Tl2MnSnCl6 (R-3)

The starting structure is a calculated one from the Alexandria database (agm004929212).

We optimised the atoms and lattice with plane-wave PBEsol in our DFT code, keeping the symmetry. We then ran the hybrid HSE06 (our DFT code) on the result. For comparison we relaxed it with the machine-learned potential SevenNet-0.

Computing times, on virtual CPUs of a shared AMD EPYC server
Method | k-points | One run
PBEsol (our DFT code) | 5×5×5 | 63 s on 1 CPU
r2SCAN (VASP) | 5×5×5 | not given
HSE06 (our DFT code) | 2×2×2 | 54 s on 1 CPU
HISS (our DFT code) | 2×2×2 | 67 s on 1 CPU
SevenNet-0 | n/a | under 1 s on 1 CPU
PBEsol+DMFT (w2dynamics) | 6×6×6 | not given
One run is the wall time to compute the 10-atom cell from scratch, at fixed geometry with those k-points, plus any analysis of its bands, orbitals and charges, which differs between methods. Semilocal runs correct the energies, forces and stresses of HSE06 (our DFT code) and HISS (our DFT code) for a coarse k-mesh, and a single run's time leaves them out. DMFT's k-points and times are for primitive cells, which can have fewer atoms, and one run covers its bands and all the iterations of its loop.

Spin-orbit coupling is left out of the properties listed below, though the crystal holds Tl. The formation energy's elemental references include antiferromagnetic fcc Mn. The HSE06 k-mesh is coarse, which can put its gap about 0.05 eV off. Bulk Tl2MnSnCl6 was computed with parallel spins. At its relaxed geometry under PBEsol, the lower of two antiparallel starts ends about 15 meV per magnetic atom lower, so the moment, gap and stability given are not the ground state's.

Property | PBEsol | HSE06 | SevenNet-0
Band gap (eV) | 1.18 | 2.83 | n/a
Formation energy (eV/atom) | −1.030 | n/a | −1.136
Spin moment per atom (μB) | 0.50 | 0.50 | n/a
Volume per atom (Å³) | 27.47 | n/a | 29.34
Bulk modulus (GPa) | 28 | n/a | n/a
Harmonic-mean electron mass (m_e) | 0.894 | 0.604 | n/a

In PBEsol the valence edge is mainly Cl p and Mn d. Dynamical mean-field theory (PBEsol+DMFT in w2dynamics; U = 6.8 eV and J = 0.76 eV on Mn d; a static U of 4 eV on Cl p) describes the paramagnet at 600 K. Such results depend on U and J, and a gap is typically 0.6 eV off. The paramagnet is an insulator, whose states are 36% Mn d just below the gap and 1% just above. It has a gap of about 2.8 eV and unscreened d moments of up to 4.8 μB.

At 0 K, PBEsol finds no imaginary vibration at the zone centre, though SevenNet-0 finds it unstable against strain.

The crystal is trigonal (R-3). Its primitive cell in POSCAR format:
Tl2MnSnCl6
1.0
3.7082 2.1409 5.7678
-3.7082 2.1409 5.7678
0 -4.2819 5.7678
Cl Mn Sn Tl
6 1 1 2
Direct
0.7788 0.1607 0.3086
0.2212 0.8393 0.6914
0.3086 0.7788 0.1607
0.6914 0.2212 0.8393
0.1607 0.3086 0.7788
0.8393 0.6914 0.2212
0 0 0
0.5 0.5 0.5
0.231 0.231 0.231
0.769 0.769 0.769

Mn has 6 Cl at 2.48 Å; Tl has 6 Cl at 3.18 to 3.27 Å; Sn has 6 Cl at 2.80 Å.